Rb2InBiBr6 (R3)

Rb2InBiBr6 was derived from K2InBiCl6 (R3) by replacing K by Rb, then replacing Cl by Br.

The geometry is from HSE06 (VASP, 450 eV cutoff) under symmetry constraints. Values from r2SCAN (VASP) and the machine-learned potential PET-MAD-S 1.6 follow a separate relaxation.

Computing times, on virtual CPUs of a shared Intel Xeon server
Method | k-points | One run
HSE06 (VASP) | 2×2×2 | 7 min on 4 CPUs
r2SCAN (VASP) | 4×4×4 | 4.7 min on 2 CPUs
r2SCAN+D4 (VASP) | 4×4×4 | 11 min on 1 CPU
SOGGA11-X (VASP) | 2×2×2 | 2 min on 6 CPUs
PET-MAD-S 1.6 | n/a | under 1 s on 1 CPU
One run is the wall time to compute the 10-atom cell from scratch, at fixed geometry with those k-points, plus any analysis of its bands, orbitals and charges, which differs between methods. Semilocal runs correct the energies, forces and stresses of HSE06 (VASP) for a coarse k-mesh, and a single run's time leaves them out.

Spin-orbit coupling is left out of the properties listed below, though the crystal holds Bi. The formation energy's elemental references include the Br2 molecule. The HSE06 k-mesh is coarse, which can put its gap about 0.05 eV off.

The crystal is trigonal (R3). Its primitive cell in extended XYZ format, in Å:
10
Lattice="4.1366 2.3883 6.9817 -4.1366 2.3883 6.9817 0 -4.7766 6.9817" pbc="T T T"
Br 3.408 0.099 11.7
Br -1.618 -3.001 11.7
Br -1.789 2.902 11.7
Br 1.493 -1.737 8.033
Br -2.251 -0.424 8.033
Br 0.758 2.161 8.033
Rb 0 0 0.23
Rb 0 0 10.829
In 0 0 16.66
Bi 0 0 6.289

At 0 K, PET-MAD-S 1.6 finds no imaginary vibration in a supercell of 80 atoms.

Band gap (eV): HSE06 gives 2.28, r2SCAN gives 1.69
Formation energy (eV/atom): HSE06 gives −1.303, r2SCAN gives −1.420, PET-MAD-S 1.6 gives −1.430
Volume per atom (Å³): HSE06 gives 41.39, r2SCAN gives 40.16, PET-MAD-S 1.6 gives 39.75
Bulk modulus (GPa): PET-MAD-S 1.6 gives 14

In HSE06 the gap is direct; the valence edge is mainly Br p and In s. SOGGA11-X typically makes a semiconductor's gap 1.6 eV too wide. The hybrid SOGGA11-X in the program VASP disagrees on the band gap, giving 3.78 eV.